Relaxed structures: TiMoS4

In TiMoS4, one Mo atom in 4 was replaced by Sc or Cr. All runs used one cell of 24 atoms, in which the atoms and the lattice relaxed.

Sc substituting for Mo in TiMoS4 (P-6m2), 1 in 4, relaxed in rev-vdW-DF2 (VASP):
{"group": "P-6m2", "cell": {"a": 6.613, "c": 11.88}, "sites": [["Mo", "3j", 0.5037, 0.0073, 0], ["S", "2g", 0, 0, 0.3731], ["S", "2h", "1/3", "2/3", 0.126], ["S", "6n", 0.0002, 0.5001, 0.3732], ["S", "6n", 0.3475, 0.1737, 0.1302], ["Sc", "1a", 0, 0, 0], ["Ti", "1d", "1/3", "2/3", 0.5], ["Ti", "3k", 0.3334, 0.1667, 0.5]]}

Sc substituting for Mo in TiMoS4 (P-6m2), 1 in 4, relaxed in LDA (CP2K):
{"group": "P-6m2", "cell": {"a": 6.504, "c": 11.489}, "sites": [["Mo", "3j", 0.5033, 0.0066, 0], ["S", "2g", 0, 0, 0.3705], ["S", "2h", "1/3", "2/3", 0.1295], ["S", "6n", 0.0002, 0.5001, 0.3704], ["S", "6n", 0.346, 0.173, 0.1338], ["Sc", "1a", 0, 0, 0], ["Ti", "1d", "1/3", "2/3", 0.5], ["Ti", "3k", 0.3335, 0.1668, 0.5]]}

Cr substituting for Mo in TiMoS4 (P-6m2), 1 in 4, relaxed in rev-vdW-DF2 (VASP) (doubtful):
{"group": "P-6m2", "cell": {"a": 6.45, "c": 12.086}, "sites": [["Cr", "1a", 0, 0, 0], ["Mo", "3j", 0.0013, 0.5006, 0], ["S", "2g", 0, 0, 0.3734], ["S", "2h", "1/3", "2/3", 0.1285], ["S", "6n", 0.3227, 0.1613, 0.1242], ["S", "6n", 0.5001, 0.0002, 0.3732], ["Ti", "1d", "1/3", "2/3", 0.5], ["Ti", "3k", 0.3334, 0.1667, 0.5]]}

Cr substituting for Mo in TiMoS4 (P-6m2), 1 in 4, relaxed in LDA (CP2K) (doubtful):
{"group": "P-6m2", "cell": {"a": 6.349, "c": 11.701}, "sites": [["Cr", "1a", 0, 0, 0], ["Mo", "3j", 0.0018, 0.5009, 0], ["S", "2g", 0, 0, 0.3708], ["S", "2h", "1/3", "2/3", 0.1322], ["S", "6n", 0.3212, 0.1606, 0.1272], ["S", "6n", 0.5001, 0.0002, 0.3705], ["Ti", "1d", "1/3", "2/3", 0.5], ["Ti", "3k", 0.3335, 0.1668, 0.5]]}
